Relaxed structures: LaNi

Biaxial strain was applied to LaNi in the (001) plane. Positive strain is tensile. The atoms and the rest of the lattice relaxed, so that the only stress is the imposed one.

LaNi (Cmcm), relaxed in r2SCAN+rVV10:
{"group": "Cmcm", "cell": {"a": 3.796, "b": 10.868, "c": 4.315}, "sites": [["La", "4c", 0, 0.1336, 0.25], ["Ni", "4c", 0, 0.4254, 0.25]]}

LaNi (Cmcm), -2% biaxial strain in the (001) plane, relaxed in r2SCAN:
{"group": "Cmcm", "cell": {"a": 3.746, "b": 10.784, "c": 4.436}, "sites": [["La", "4c", 0, 0.1334, 0.25], ["Ni", "4c", 0, 0.4256, 0.25]]}

LaNi (Cmcm), -2% biaxial strain in the (001) plane, relaxed in PBEsol:
{"group": "Cmcm", "cell": {"a": 3.716, "b": 10.476, "c": 4.396}, "sites": [["La", "4c", 0, 0.1355, 0.75], ["Ni", "4c", 0, 0.4249, 0.75]]}

LaNi (Cmcm), -1% biaxial strain in the (001) plane, relaxed in r2SCAN:
{"group": "Cmcm", "cell": {"a": 3.784, "b": 10.894, "c": 4.379}, "sites": [["La", "4c", 0, 0.133, 0.25], ["Ni", "4c", 0, 0.426, 0.25]]}

LaNi (Cmcm), -1% biaxial strain in the (001) plane, relaxed in PBEsol:
{"group": "Cmcm", "cell": {"a": 3.754, "b": 10.583, "c": 4.337}, "sites": [["La", "4c", 0, 0.135, 0.25], ["Ni", "4c", 0, 0.4253, 0.25]]}

LaNi (Cmcm), +1% biaxial strain in the (001) plane, relaxed in r2SCAN:
{"group": "Cmcm", "cell": {"a": 3.861, "b": 11.114, "c": 4.267}, "sites": [["La", "4c", 0, 0.1326, 0.25], ["Ni", "4c", 0, 0.4277, 0.25]]}

LaNi (Cmcm), +1% biaxial strain in the (001) plane, relaxed in PBEsol:
{"group": "Cmcm", "cell": {"a": 3.83, "b": 10.797, "c": 4.223}, "sites": [["La", "4c", 0, 0.1344, 0.25], ["Ni", "4c", 0, 0.4262, 0.25]]}

LaNi (Cmcm), +2% biaxial strain in the (001) plane, relaxed in r2SCAN:
{"group": "Cmcm", "cell": {"a": 3.899, "b": 11.224, "c": 4.214}, "sites": [["La", "4c", 0, 0.1325, 0.75], ["Ni", "4c", 0, 0.429, 0.75]]}

LaNi (Cmcm), +2% biaxial strain in the (001) plane, relaxed in PBEsol:
{"group": "Cmcm", "cell": {"a": 3.868, "b": 10.904, "c": 4.168}, "sites": [["La", "4c", 0, 0.1342, 0.25], ["Ni", "4c", 0, 0.427, 0.25]]}

LaNi (Cmcm), +2% biaxial strain in the (001) plane, relaxed in r2SCAN+rVV10:
{"group": "Cmcm", "cell": {"a": 3.872, "b": 11.088, "c": 4.201}, "sites": [["La", "4c", 0, 0.1331, 0.75], ["Ni", "4c", 0, 0.4265, 0.75]]}

LaNi (Cmcm), +2% biaxial strain in the (001) plane, other dimensions held, relaxed in r2SCAN:
{"group": "Cmcm", "cell": {"a": 3.899, "b": 11.224, "c": 4.323}, "sites": [["La", "4c", 0, 0.1316, 0.75], ["Ni", "4c", 0, 0.4312, 0.75]]}

LaNi (Cmcm), +2% biaxial strain in the (001) plane, other dimensions held, relaxed in PBEsol:
{"group": "Cmcm", "cell": {"a": 3.868, "b": 10.904, "c": 4.279}, "sites": [["La", "4c", 0, 0.1335, 0.25], ["Ni", "4c", 0, 0.4289, 0.25]]}
